Relaxed structures: BaAgP

Films of BaAgP with (11-20) faces were cut to different thicknesses. Each has the bulk's composition, and bare surfaces. The in-plane lattice was held at the bulk's, and all atoms relaxed.

BaAgP (P63/mmc), relaxed in HSE06:
{"group": "P6_3/mmc", "cell": {"a": 4.507, "c": 8.927}, "sites": [["Ag", "2c", "1/3", "2/3", 0.25], ["Ba", "2a", 0, 0, 0], ["P", "2d", "1/3", "2/3", 0.75]]}

BaAgP (P63/mmc), relaxed in r2SCAN+SOC:
{"group": "P6_3/mmc", "cell": {"a": 4.5, "c": 8.949}, "sites": [["Ag", "2c", "1/3", "2/3", 0.25], ["Ba", "2a", 0, 0, 0], ["P", "2d", "1/3", "2/3", 0.75]]}

The (11-20) surface of BaAgP (P63/mmc), 4.4 Å film, relaxed in HSE06:
12
Lattice="8.9273 0 0 0 7.8071 0 0 0 15.2154" pbc="T T F"
Ag 6.695 0.874 6.497
Ba 0 3.904 6.498
Ba 4.464 3.904 6.498
Ag 2.232 6.933 6.497
P 2.232 1.548 6.762
P 6.695 6.259 6.762
P 6.695 2.355 8.453
P 2.232 5.452 8.453
Ba 0 0 8.717
Ba 4.464 0 8.717
Ag 2.232 3.03 8.718
Ag 6.695 4.777 8.718

The (11-20) surface of BaAgP (P63/mmc), 4.4 Å film, relaxed in PBEsol:
12
Lattice="8.8351 0 0 0 7.6745 0 0 0 15.2154" pbc="T T F"
Ba 0 3.837 6.482
Ba 4.418 3.837 6.482
Ag 6.626 0.932 6.588
Ag 2.209 6.743 6.588
P 2.209 1.46 6.7
P 6.626 6.214 6.7
P 6.626 2.377 8.515
P 2.209 5.297 8.515
Ag 2.209 2.906 8.628
Ag 6.626 4.769 8.628
Ba 0 0 8.733
Ba 4.418 0 8.733

The (11-20) surface of BaAgP (P63/mmc), 4.4 Å film, relaxed in r2SCAN:
12
Lattice="8.9472 0 0 0 7.7968 0 0 0 15.2154" pbc="T T F"
Ba 0 3.898 6.476
Ba 4.474 3.898 6.476
Ag 6.71 0.923 6.574
Ag 2.237 6.874 6.574
P 2.237 1.497 6.707
P 6.71 6.3 6.707
P 6.71 2.401 8.508
P 2.237 5.396 8.508
Ag 2.237 2.976 8.642
Ag 6.71 4.821 8.642
Ba 0 0 8.739
Ba 4.474 0 8.739

The (11-20) surface of BaAgP (P63/mmc), 4.4 Å film, relaxed in r2SCAN+SOC:
12
Lattice="8.9487 0 0 0 7.7935 0 0 0 15.2154" pbc="T T F"
Ba 0 3.897 6.476
Ba 4.474 3.897 6.476
Ag 6.712 0.923 6.577
Ag 2.237 6.87 6.577
P 2.237 1.496 6.706
P 6.712 6.298 6.706
P 6.712 2.401 8.51
P 2.237 5.392 8.51
Ag 2.237 2.974 8.639
Ag 6.712 4.82 8.639
Ba 0 0 8.74
Ba 4.474 0 8.74

The (11-20) surface of BaAgP (P63/mmc), 6.6 Å film, relaxed in HSE06:
18
Lattice="8.9273 0 0 0 7.8071 0 0 0 17.4309" pbc="T T F"
P 2.232 1.566 6.419
P 6.695 6.241 6.419
Ba 0 3.904 6.481
Ba 4.464 3.904 6.481
Ag 6.695 0.877 6.706
Ag 2.232 6.93 6.706
Ba 0 0 8.715
Ba 4.464 0 8.715
Ag 2.232 2.574 8.715
P 6.695 2.615 8.715
P 2.232 5.192 8.715
Ag 6.695 5.233 8.715
Ag 6.695 0.877 10.725
Ag 2.232 6.93 10.725
Ba 0 3.904 10.95
Ba 4.464 3.904 10.95
P 2.232 1.566 11.011
P 6.695 6.241 11.011

The (11-20) surface of BaAgP (P63/mmc), 6.6 Å film, relaxed in PBEsol:
18
Lattice="8.8351 0 0 0 7.6745 0 0 0 17.4309" pbc="T T F"
P 2.209 1.492 6.456
Ba 0 3.837 6.492
Ba 4.418 3.837 6.492
P 6.626 6.183 6.456
Ag 6.626 0.925 6.785
Ag 2.209 6.749 6.785
Ba 0 0 8.715
Ba 4.418 0 8.715
Ag 2.209 2.517 8.715
P 6.626 2.638 8.715
P 2.209 5.036 8.715
Ag 6.626 5.158 8.715
Ag 6.626 0.925 10.646
Ag 2.209 6.749 10.646
Ba 0 3.837 10.939
Ba 4.418 3.837 10.939
P 2.209 1.492 10.975
P 6.626 6.183 10.975

The (11-20) surface of BaAgP (P63/mmc), 6.6 Å film, relaxed in r2SCAN:
18
Lattice="8.9472 0 0 0 7.7968 0 0 0 17.4309" pbc="T T F"
P 2.237 1.53 6.427
P 6.71 6.267 6.427
Ba 0 3.898 6.466
Ba 4.474 3.898 6.466
Ag 6.71 0.909 6.751
Ag 2.237 6.887 6.751
Ba 0 0 8.715
Ba 4.474 0 8.715
Ag 2.237 2.558 8.715
P 6.71 2.654 8.715
P 2.237 5.143 8.715
Ag 6.71 5.239 8.715
Ag 6.71 0.909 10.68
Ag 2.237 6.887 10.68
P 2.237 1.53 11.004
Ba 0 3.898 10.965
Ba 4.474 3.898 10.965
P 6.71 6.267 11.004

The (11-20) surface of BaAgP (P63/mmc), 6.6 Å film, relaxed in r2SCAN+SOC:
18
Lattice="8.9487 0 0 0 7.7935 0 0 0 17.4309" pbc="T T F"
P 2.237 1.529 6.428
P 6.712 6.265 6.428
Ba 0 3.897 6.467
Ba 4.474 3.897 6.467
Ag 6.712 0.91 6.753
Ag 2.237 6.884 6.753
Ba 0 0 8.715
Ba 4.474 0 8.715
Ag 2.237 2.556 8.715
P 6.712 2.654 8.715
P 2.237 5.14 8.715
Ag 6.712 5.237 8.715
Ag 6.712 0.91 10.678
Ag 2.237 6.884 10.678
P 2.237 1.529 11.003
Ba 0 3.897 10.964
Ba 4.474 3.897 10.964
P 6.712 6.265 11.003

The (11-20) surface of BaAgP (P63/mmc), 8.9 Å film, relaxed in HSE06:
24
Lattice="8.9273 0 0 0 7.8071 0 0 0 19.6463" pbc="T T F"
P 2.232 1.543 6.529
Ba 0 3.904 6.462
Ba 4.464 3.904 6.462
P 6.695 6.264 6.529
Ag 6.695 0.901 6.647
Ag 2.232 6.906 6.647
P 6.695 2.6 8.551
P 2.232 5.207 8.551
Ba 0 0 8.723
Ba 4.464 0 8.723
Ag 2.232 2.587 8.806
Ag 6.695 5.22 8.806
Ag 6.695 1.317 10.84
Ag 2.232 6.491 10.84
Ba 0 3.904 10.924
Ba 4.464 3.904 10.924
P 2.232 1.304 11.096
P 6.695 6.503 11.096
Ag 2.232 3.003 12.999
Ag 6.695 4.804 12.999
P 6.695 2.361 13.117
P 2.232 5.447 13.117
Ba 0 0 13.184
Ba 4.464 0 13.184

The (11-20) surface of BaAgP (P63/mmc), 8.9 Å film, relaxed in PBEsol:
24
Lattice="8.8351 0 0 0 7.6745 0 0 0 19.6463" pbc="T T F"
Ba 0 3.837 6.486
Ba 4.418 3.837 6.486
P 2.209 1.485 6.561
P 6.626 6.189 6.561
Ag 6.626 0.925 6.746
Ag 2.209 6.75 6.746
P 6.626 2.591 8.6
P 2.209 5.084 8.6
Ba 0 0 8.76
Ba 4.418 0 8.76
Ag 2.209 2.532 8.803
Ag 6.626 5.142 8.803
Ag 6.626 1.305 10.844
Ag 2.209 6.369 10.844
Ba 0 3.837 10.886
Ba 4.418 3.837 10.886
P 2.209 1.246 11.046
P 6.626 6.428 11.046
Ag 2.209 2.912 12.901
Ag 6.626 4.762 12.901
P 6.626 2.352 13.085
P 2.209 5.322 13.085
Ba 0 0 13.161
Ba 4.418 0 13.161

The (11-20) surface of BaAgP (P63/mmc), 8.9 Å film, relaxed in r2SCAN:
24
Lattice="8.9472 0 0 0 7.7968 0 0 0 19.6463" pbc="T T F"
Ba 0 3.898 6.444
Ba 4.474 3.898 6.444
P 2.237 1.516 6.521
P 6.71 6.281 6.521
Ag 6.71 0.919 6.699
Ag 2.237 6.878 6.699
P 6.71 2.618 8.569
P 2.237 5.179 8.569
Ba 0 0 8.739
Ba 4.474 0 8.739
Ag 2.237 2.572 8.789
Ag 6.71 5.225 8.789
Ag 6.71 1.327 10.857
Ba 0 3.898 10.907
Ba 4.474 3.898 10.907
Ag 2.237 6.47 10.857
P 2.237 1.28 11.077
P 6.71 6.517 11.077
Ag 2.237 2.98 12.947
Ag 6.71 4.817 12.947
P 6.71 2.382 13.125
P 2.237 5.414 13.125
Ba 0 0 13.202
Ba 4.474 0 13.202

The (11-20) surface of BaAgP (P63/mmc), 8.9 Å film, relaxed in r2SCAN+SOC:
24
Lattice="8.9487 0 0 0 7.7935 0 0 0 19.6463" pbc="T T F"
Ba 0 3.897 6.445
Ba 4.474 3.897 6.445
P 2.237 1.515 6.522
P 6.712 6.278 6.522
Ag 6.712 0.918 6.702
Ag 2.237 6.875 6.702
P 6.712 2.617 8.57
P 2.237 5.176 8.57
Ba 0 0 8.741
Ba 4.474 0 8.741
Ag 2.237 2.57 8.789
Ag 6.712 5.223 8.789
Ag 6.712 1.327 10.857
Ba 0 3.897 10.905
Ba 4.474 3.897 10.905
Ag 2.237 6.467 10.857
P 2.237 1.279 11.076
P 6.712 6.514 11.076
Ag 2.237 2.978 12.944
Ag 6.712 4.815 12.944
P 6.712 2.382 13.124
P 2.237 5.412 13.124
Ba 0 0 13.202
Ba 4.474 0 13.202

The (11-20) surface of BaAgP (P63/mmc), 11.1 Å film, relaxed in HSE06:
30
Lattice="8.9273 0 0 0 7.8071 0 0 0 21.8617" pbc="T T F"
P 2.232 1.542 6.437
Ba 0 3.904 6.429
Ba 4.464 3.904 6.429
P 6.695 6.265 6.437
Ag 6.695 0.9 6.658
Ag 2.232 6.907 6.658
P 6.695 2.611 8.603
P 2.232 5.196 8.603
Ba 0 0 8.697
Ba 4.464 0 8.697
Ag 2.232 2.594 8.713
Ag 6.695 5.213 8.713
P 2.232 1.328 10.931
Ag 6.695 1.283 10.931
Ba 0 3.904 10.931
Ba 4.464 3.904 10.931
Ag 2.232 6.524 10.931
P 6.695 6.479 10.931
Ag 2.232 2.594 13.148
Ag 6.695 5.213 13.148
Ba 0 0 13.164
Ba 4.464 0 13.164
P 6.695 2.611 13.259
P 2.232 5.196 13.259
Ag 6.695 0.9 15.204
Ag 2.232 6.907 15.204
P 2.232 1.542 15.425
Ba 0 3.904 15.433
Ba 4.464 3.904 15.433
P 6.695 6.265 15.425

The (11-20) surface of BaAgP (P63/mmc), 11.1 Å film, relaxed in PBEsol:
30
Lattice="8.8351 0 0 0 7.6745 0 0 0 21.8617" pbc="T T F"
P 2.209 1.482 6.502
Ba 0 3.837 6.477
Ba 4.418 3.837 6.477
P 6.626 6.192 6.502
Ag 6.626 0.927 6.769
Ag 2.209 6.748 6.769
Ba 0 0 8.744
Ba 4.418 0 8.744
Ag 2.209 2.542 8.742
P 6.626 2.6 8.657
P 2.209 5.074 8.657
Ag 6.626 5.132 8.742
P 2.209 1.293 10.931
Ag 6.626 1.275 10.931
Ba 0 3.837 10.931
Ba 4.418 3.837 10.931
Ag 2.209 6.399 10.931
P 6.626 6.381 10.931
Ba 0 0 13.118
Ba 4.418 0 13.118
Ag 2.209 2.542 13.12
Ag 6.626 5.132 13.12
P 6.626 2.6 13.204
P 2.209 5.074 13.204
Ag 6.626 0.927 15.092
Ag 2.209 6.748 15.092
P 2.209 1.482 15.36
Ba 0 3.837 15.385
Ba 4.418 3.837 15.385
P 6.626 6.192 15.36

The (11-20) surface of BaAgP (P63/mmc), 11.1 Å film, relaxed in r2SCAN:
30
Lattice="8.9472 0 0 0 7.7968 0 0 0 21.8617" pbc="T T F"
P 2.237 1.514 6.442
Ba 0 3.898 6.417
Ba 4.474 3.898 6.417
P 6.71 6.283 6.442
Ag 6.71 0.921 6.704
Ag 2.237 6.876 6.704
P 6.71 2.629 8.615
P 2.237 5.167 8.615
Ba 0 0 8.705
Ba 4.474 0 8.705
Ag 2.237 2.582 8.71
Ag 6.71 5.214 8.71
P 2.237 1.321 10.931
Ag 6.71 1.287 10.931
Ba 0 3.898 10.931
Ba 4.474 3.898 10.931
Ag 2.237 6.51 10.931
P 6.71 6.476 10.931
Ba 0 0 13.157
Ba 4.474 0 13.157
Ag 2.237 2.582 13.152
P 6.71 2.629 13.247
P 2.237 5.167 13.247
Ag 6.71 5.214 13.152
Ag 6.71 0.921 15.158
Ag 2.237 6.876 15.158
P 2.237 1.514 15.42
Ba 0 3.898 15.445
Ba 4.474 3.898 15.445
P 6.71 6.283 15.42

The (11-20) surface of BaAgP (P63/mmc), 11.1 Å film, relaxed in r2SCAN+SOC:
30
Lattice="8.9487 0 0 0 7.7935 0 0 0 21.8617" pbc="T T F"
P 2.237 1.513 6.444
Ba 0 3.897 6.418
Ba 4.474 3.897 6.418
P 6.712 6.281 6.444
Ag 6.712 0.92 6.708
Ag 2.237 6.873 6.708
P 6.712 2.629 8.616
P 2.237 5.165 8.616
Ba 0 0 8.707
Ba 4.474 0 8.707
Ag 2.237 2.581 8.711
Ag 6.712 5.213 8.711
P 2.237 1.32 10.931
Ag 6.712 1.288 10.931
Ba 0 3.897 10.931
Ba 4.474 3.897 10.931
Ag 2.237 6.506 10.931
P 6.712 6.474 10.931
Ba 0 0 13.155
Ba 4.474 0 13.155
Ag 2.237 2.581 13.151
P 6.712 2.629 13.245
P 2.237 5.165 13.245
Ag 6.712 5.213 13.151
Ag 6.712 0.92 15.154
Ag 2.237 6.873 15.154
P 2.237 1.513 15.418
Ba 0 3.897 15.443
Ba 4.474 3.897 15.443
P 6.712 6.281 15.418
